Relaxed structures: Mo2S3Te

In Mo2S3Te, one Te atom in 6 was replaced by Se or Br. All runs used one cell of 36 atoms, in which the atoms and the lattice relaxed.

Mo2S3Te (P-3m1), relaxed in r2SCAN+D3(BJ) (VASP):
{"group": "P-3m1", "cell": {"a": 3.254, "c": 25.621}, "sites": [["Mo", "2d", "1/3", "2/3", 0.381], ["Mo", "2d", "1/3", "2/3", 0.8555], ["S", "2d", "1/3", "2/3", 0.203], ["S", "2d", "1/3", "2/3", 0.5594], ["S", "2d", "1/3", "2/3", 0.6786], ["Te", "2d", "1/3", "2/3", 0.0692]]}

Mo2S3Te (P-3m1), relaxed in rev-vdW-DF2 (VASP):
{"group": "P-3m1", "cell": {"a": 3.255, "c": 25.611}, "sites": [["Mo", "2d", "1/3", "2/3", 0.1443], ["Mo", "2d", "1/3", "2/3", 0.6191], ["S", "2d", "1/3", "2/3", 0.3208], ["S", "2d", "1/3", "2/3", 0.4411], ["S", "2d", "1/3", "2/3", 0.7967], ["Te", "2d", "1/3", "2/3", 0.9319]]}

Se substituting for Te in Mo2S3Te (P-3m1), 1 in 6, relaxed in r2SCAN+D3(BJ) (VASP):
{"group": "P31m", "cell": {"a": 5.619, "c": 25.565}, "sites": [["Mo", "1a", 0, 0, 0.1438], ["Mo", "1a", 0, 0, 0.6197], ["Mo", "2b", "1/3", "2/3", 0.1434], ["Mo", "2b", "1/3", "2/3", 0.6196], ["Mo", "3c", 0, 0.3303, 0.8572], ["Mo", "3c", 0, 0.3333, 0.3808], ["S", "1a", 0, 0, 0.3209], ["S", "1a", 0, 0, 0.4406], ["S", "1a", 0, 0, 0.7974], ["S", "2b", "1/3", "2/3", 0.3209], ["S", "2b", "1/3", "2/3", 0.4406], ["S", "2b", "1/3", "2/3", 0.7987], ["S", "3c", 0, 0.3333, 0.5598], ["S", "3c", 0, 0.3334, 0.6795], ["S", "3c", 0, 0.3337, 0.2022], ["Se", "1a", 0, 0, 0.9237], ["Te", "2b", "1/3", "2/3", 0.9326], ["Te", "3c", 0, 0.3322, 0.0678]]}

Se substituting for Te in Mo2S3Te (P-3m1), 1 in 6, relaxed in rev-vdW-DF2 (VASP):
{"group": "P31m", "cell": {"a": 5.62, "c": 25.563}, "sites": [["Mo", "1a", 0, 0, 0.1436], ["Mo", "1a", 0, 0, 0.6196], ["Mo", "2b", "1/3", "2/3", 0.1432], ["Mo", "2b", "1/3", "2/3", 0.6196], ["Mo", "3c", 0, 0.3304, 0.8574], ["Mo", "3c", 0, 0.3333, 0.3808], ["S", "1a", 0, 0, 0.3204], ["S", "1a", 0, 0, 0.4412], ["S", "1a", 0, 0, 0.7971], ["S", "2b", "1/3", "2/3", 0.3204], ["S", "2b", "1/3", "2/3", 0.4412], ["S", "2b", "1/3", "2/3", 0.7983], ["S", "3c", 0, 0.3333, 0.5592], ["S", "3c", 0, 0.3334, 0.68], ["S", "3c", 0, 0.3338, 0.2026], ["Se", "1a", 0, 0, 0.9247], ["Te", "2b", "1/3", "2/3", 0.9336], ["Te", "3c", 0, 0.3322, 0.0668]]}

Br substituting for Te in Mo2S3Te (P-3m1), 1 in 6, relaxed in r2SCAN+D3(BJ) (VASP):
{"group": "P31m", "cell": {"a": 5.614, "c": 25.646}, "sites": [["Br", "1a", 0, 0, 0.9279], ["Mo", "1a", 0, 0, 0.1444], ["Mo", "1a", 0, 0, 0.6191], ["Mo", "2b", "1/3", "2/3", 0.1443], ["Mo", "2b", "1/3", "2/3", 0.619], ["Mo", "3c", 0, 0.3262, 0.8558], ["Mo", "3c", 0, 0.3333, 0.3809], ["S", "1a", 0, 0, 0.3212], ["S", "1a", 0, 0, 0.4406], ["S", "1a", 0, 0, 0.796], ["S", "2b", "1/3", "2/3", 0.3212], ["S", "2b", "1/3", "2/3", 0.4406], ["S", "2b", "1/3", "2/3", 0.7979], ["S", "3c", 0, 0.3333, 0.5593], ["S", "3c", 0, 0.3334, 0.2029], ["S", "3c", 0, 0.3334, 0.6787], ["Te", "2b", "1/3", "2/3", 0.9326], ["Te", "3c", 0, 0.3328, 0.0688]]}

Br substituting for Te in Mo2S3Te (P-3m1), 1 in 6, relaxed in rev-vdW-DF2 (VASP):
{"group": "P31m", "cell": {"a": 5.614, "c": 25.643}, "sites": [["Br", "1a", 0, 0, 0.9282], ["Mo", "1a", 0, 0, 0.1443], ["Mo", "1a", 0, 0, 0.6191], ["Mo", "2b", "1/3", "2/3", 0.1442], ["Mo", "2b", "1/3", "2/3", 0.6191], ["Mo", "3c", 0, 0.3266, 0.8559], ["Mo", "3c", 0, 0.3333, 0.381], ["S", "1a", 0, 0, 0.3207], ["S", "1a", 0, 0, 0.4412], ["S", "1a", 0, 0, 0.7955], ["S", "2b", "1/3", "2/3", 0.3207], ["S", "2b", "1/3", "2/3", 0.4412], ["S", "2b", "1/3", "2/3", 0.7974], ["S", "3c", 0, 0.3333, 0.5588], ["S", "3c", 0, 0.3334, 0.2034], ["S", "3c", 0, 0.3334, 0.6793], ["Te", "2b", "1/3", "2/3", 0.9336], ["Te", "3c", 0, 0.3328, 0.0678]]}
